Relaxed structures: HfTiSe2Te2

A uniaxial stress strained a sheet of HfTiSe2Te2 along a shortest lattice vector. Positive strain is tensile. The atoms and the rest of the lattice relaxed, so that the only stress is the imposed one.

A sheet of HfTiSe2Te2, +0.5% uniaxial strain along a shortest lattice vector, relaxed in PBE (VASP):
6
Lattice="0 -6.5133 0 3.7821 0 0 0 0 16.3869" pbc="T T F"
Se 1.891 -5.365 6.526
Se 0 -2.241 6.593
Ti 1.891 -3.253 8.027
Hf 0 -0.003 7.97
Te 0 -4.3 9.842
Te 1.891 -1.122 9.872

A sheet of HfTiSe2Te2, +1% uniaxial strain along a shortest lattice vector, relaxed in PBE (VASP):
6
Lattice="0 -6.5069 0 3.8009 0 0 0 0 16.3869" pbc="T T F"
Se 1.9 -5.363 6.53
Se 0 -2.242 6.597
Ti 1.9 -3.25 8.026
Hf 0 -0.003 7.971
Te 0 -4.292 9.838
Te 1.9 -1.117 9.868

A sheet of HfTiSe2Te2, +1.5% uniaxial strain along a shortest lattice vector, relaxed in PBE (VASP):
6
Lattice="0 -6.4997 0 3.8197 0 0 0 0 16.3869" pbc="T T F"
Se 1.91 -5.361 6.533
Se 0 -2.244 6.6
Ti 1.91 -3.242 8.026
Hf 0 0 7.97
Te 0 -4.287 9.836
Te 1.91 -1.115 9.865

A sheet of HfTiSe2Te2, +1.5% uniaxial strain along a shortest lattice vector, other dimensions held, relaxed in PBE (VASP):
6
Lattice="0 -6.5204 0 3.8197 0 0 0 0 16.3869" pbc="T T F"
Se 1.91 -5.376 6.536
Se 0 -2.249 6.603
Ti 1.91 -3.253 8.026
Hf 0 -0.001 7.97
Te 0 -4.302 9.834
Te 1.91 -1.12 9.863
